Relaxed structures: CoGeO3

In CoGeO3, the spins of the Co atoms were started parallel, alternating in sign from one plane of Co to the next, or absent. Indices refer to the conventional cell of the ordered crystal (R32). The atoms, the lattice and the sizes of the moments relaxed in each state.

CoGeO3 (R32), spins ferromagnetic, relaxed in r2SCAN:
{"group": "R32", "cell": {"a": 5.041, "c": 13.273}, "sites": [["Co", "6c", 0, 0, 0.1091], ["Ge", "6c", 0, 0, 0.3986], ["O", "9d", 0, 0.3355, 0], ["O", "9e", 0, 0.7198, 0.5]]}

CoGeO3 (R32), spins ferromagnetic, relaxed in PBEsol:
{"group": "R32", "cell": {"a": 5.028, "c": 13.176}, "sites": [["Co", "6c", 0, 0, 0.4004], ["Ge", "6c", 0, 0, 0.1007], ["O", "9d", 0, 0.7127, 0], ["O", "9e", 0, 0.3334, 0.5]]}

CoGeO3 (started in R32), spins alternating (10-10) planes, relaxed in r2SCAN:
{"group": "C2", "cell": {"a": 8.715, "b": 5.05, "c": 5.298, "beta": 123.37}, "sites": [["Co", "4c", 0.1085, 0.2728, 0.8275], ["Ge", "4c", 0.1013, 0.7722, 0.3043], ["O", "2a", 0, 0.0524, 0], ["O", "2b", 0, 0.9359, 0.5], ["O", "4c", 0.1406, 0.6322, 0.0005], ["O", "4c", 0.1673, 0.4399, 0.4993]]}

CoGeO3 (started in R32), spins alternating (10-10) planes, relaxed in PBEsol:
{"group": "C2", "cell": {"a": 8.671, "b": 5.026, "c": 5.26, "beta": 123.32}, "sites": [["Co", "4c", 0.0977, 0.7555, 0.2957], ["Ge", "4c", 0.1005, 0.2537, 0.8018], ["O", "2a", 0, 0.4197, 0], ["O", "2b", 0, 0.5401, 0.5], ["O", "4c", 0.1451, 0.1084, 0.4997], ["O", "4c", 0.1664, 0.9197, 0.9989]]}

CoGeO3 (R32), no spin, relaxed in r2SCAN:
{"group": "R32", "cell": {"a": 4.913, "c": 13.384}, "sites": [["Co", "6c", 0, 0, 0.4011], ["Ge", "6c", 0, 0, 0.0999], ["O", "9d", 0, 0.7023, 0], ["O", "9e", 0, 0.3207, 0.5]]}

CoGeO3 (R32), no spin, relaxed in PBEsol:
{"group": "R32", "cell": {"a": 4.91, "c": 13.436}, "sites": [["Co", "6c", 0, 0, 0.099], ["Ge", "6c", 0, 0, 0.3996], ["O", "9d", 0, 0.311, 0], ["O", "9e", 0, 0.6948, 0.5]]}
